Relaxed structures: Na3HF2

Films of Na3HF2 with (001) faces were cut to different thicknesses. Each has the bulk's composition, and bare surfaces. Indices refer to the conventional cell of the ordered crystal (C2/m). On the cubic axes of the simpler crystal in which H and F aren't told apart, (001) is of the type {210}. The in-plane lattice was held at the bulk's, and all atoms relaxed.

The (001) surface of Na3HF2 (C2/m), 6.3 Å film, relaxed in PBE (VASP):
12
Lattice="4.7304 0 0 -2.3652 5.2998 0 0 0 18.27" pbc="T T F"
Na 0 4.98 6.537
H 2.365 4.96 6.452
Na 0 1.565 7.667
F 2.365 1.575 7.675
F 0 3.72 8.483
Na 2.365 3.704 8.495
F 0 0.535 9.787
Na 2.365 0.55 9.775
Na 0 2.69 10.603
F 2.365 2.679 10.595
Na 2.365 4.575 11.733
H 0 4.594 11.818

The (001) surface of Na3HF2 (C2/m), 12.7 Å film, relaxed in PBE (VASP):
24
Lattice="4.7304 0 0 -2.3652 5.2998 0 0 0 24.6195" pbc="T T F"
H 2.365 4.95 6.438
Na 0 4.973 6.533
Na 0 1.581 7.627
F 2.365 1.596 7.647
F 0 3.712 8.507
Na 2.365 3.705 8.529
F 0 0.515 9.68
Na 2.365 0.53 9.68
Na 0 2.642 10.68
F 2.365 2.66 10.702
Na 2.365 4.742 11.772
H 0 4.765 11.769
Na 2.365 1.64 12.848
H 0 1.617 12.851
Na 0 3.74 13.94
F 2.365 3.722 13.918
Na 0 0.552 14.94
F 2.365 0.567 14.939
F 0 2.67 16.112
Na 2.365 2.677 16.091
Na 0 4.801 16.993
F 2.365 4.786 16.973
Na 0 1.409 18.087
H 2.365 1.432 18.182

The (001) surface of Na3HF2 (C2/m), 19.0 Å film, relaxed in PBE (VASP):
36
Lattice="4.7304 0 0 -2.3652 5.2998 0 0 0 30.9691" pbc="T T F"
H 2.365 4.944 6.437
Na 0 4.967 6.533
Na 0 1.575 7.627
F 2.365 1.591 7.647
F 0 3.706 8.507
Na 2.365 3.699 8.528
F 0 0.508 9.677
Na 2.365 0.524 9.678
Na 0 2.634 10.678
F 2.365 2.653 10.702
Na 2.365 4.738 11.767
H 0 4.758 11.764
H 0 1.602 12.844
Na 2.365 1.626 12.845
Na 0 3.74 13.92
F 2.365 3.727 13.908
Na 0 0.541 14.968
F 2.365 0.545 14.958
F 0 2.664 16.011
Na 2.365 2.668 16.001
Na 0 4.769 17.049
F 2.365 4.783 17.061
Na 0 1.583 18.125
H 2.365 1.608 18.125
H 0 3.751 19.205
Na 2.365 3.772 19.202
F 0 0.557 20.267
Na 2.365 0.575 20.292
Na 0 2.686 21.291
F 2.365 2.701 21.292
Na 2.365 4.81 22.441
F 0 4.803 22.462
F 0 1.619 23.322
Na 2.365 1.634 23.342
Na 0 3.543 24.436
H 2.365 3.565 24.532
